Relaxed structures: BaPbZr2O6

A uniaxial stress strained BaPbZr2O6 along [001]. Positive strain is tensile. The atoms and the rest of the lattice relaxed, so that the only stress is the imposed one.

BaPbZr2O6 (Pmm2), -1.6% uniaxial strain along [001], relaxed in PBEsol (Quantum ESPRESSO):
{"group": "Pmm2", "cell": {"a": 4.184, "b": 8.361, "c": 4.135}, "sites": [["Ba", "1a", 0, 0, 0.9534], ["O", "1c", 0.5, 0, 0.47], ["O", "1d", 0.5, 0.5, 0.517], ["O", "2g", 0, 0.2572, 0.4911], ["O", "2h", 0.5, 0.2377, 0.968], ["Pb", "1b", 0, 0.5, 0.8556], ["Zr", "2h", 0.5, 0.2502, 0.4528]]}

BaPbZr2O6 (Pmm2), -0.8% uniaxial strain along [001], relaxed in PBEsol (Quantum ESPRESSO):
{"group": "Pmm2", "cell": {"a": 4.175, "b": 8.343, "c": 4.168}, "sites": [["Ba", "1a", 0, 0, 0.9511], ["O", "1c", 0.5, 0, 0.4709], ["O", "1d", 0.5, 0.5, 0.5181], ["O", "2g", 0, 0.2569, 0.4927], ["O", "2h", 0.5, 0.2386, 0.9689], ["Pb", "1b", 0, 0.5, 0.855], ["Zr", "2h", 0.5, 0.2502, 0.4507]]}

BaPbZr2O6 (Pmm2), +0.8% uniaxial strain along [001], relaxed in PBEsol (Quantum ESPRESSO):
{"group": "Pmm2", "cell": {"a": 4.157, "b": 8.307, "c": 4.236}, "sites": [["Ba", "1a", 0, 0, 0.9453], ["O", "1c", 0.5, 0, 0.4735], ["O", "1d", 0.5, 0.5, 0.5208], ["O", "2g", 0, 0.2564, 0.4964], ["O", "2h", 0.5, 0.2398, 0.9714], ["Pb", "1b", 0, 0.5, 0.8533], ["Zr", "2h", 0.5, 0.2503, 0.4456]]}

BaPbZr2O6 (Pmm2), +1.6% uniaxial strain along [001], relaxed in PBEsol (Quantum ESPRESSO):
{"group": "Pmm2", "cell": {"a": 4.148, "b": 8.29, "c": 4.269}, "sites": [["Ba", "1a", 0, 0, 0.942], ["O", "1c", 0.5, 0, 0.475], ["O", "1d", 0.5, 0.5, 0.5223], ["O", "2g", 0, 0.2564, 0.4983], ["O", "2h", 0.5, 0.2402, 0.9731], ["Pb", "1b", 0, 0.5, 0.8523], ["Zr", "2h", 0.5, 0.2503, 0.4427]]}

BaPbZr2O6 (Pmm2), +1.6% uniaxial strain along [001], other dimensions held, relaxed in PBEsol (Quantum ESPRESSO):
{"group": "Pmm2", "cell": {"a": 4.166, "b": 8.325, "c": 4.269}, "sites": [["Ba", "1a", 0, 0, 0.9427], ["O", "1c", 0.5, 0, 0.4751], ["O", "1d", 0.5, 0.5, 0.5213], ["O", "2g", 0, 0.2563, 0.4979], ["O", "2h", 0.5, 0.2396, 0.9739], ["Pb", "1b", 0, 0.5, 0.8489], ["Zr", "2h", 0.5, 0.2501, 0.4439]]}
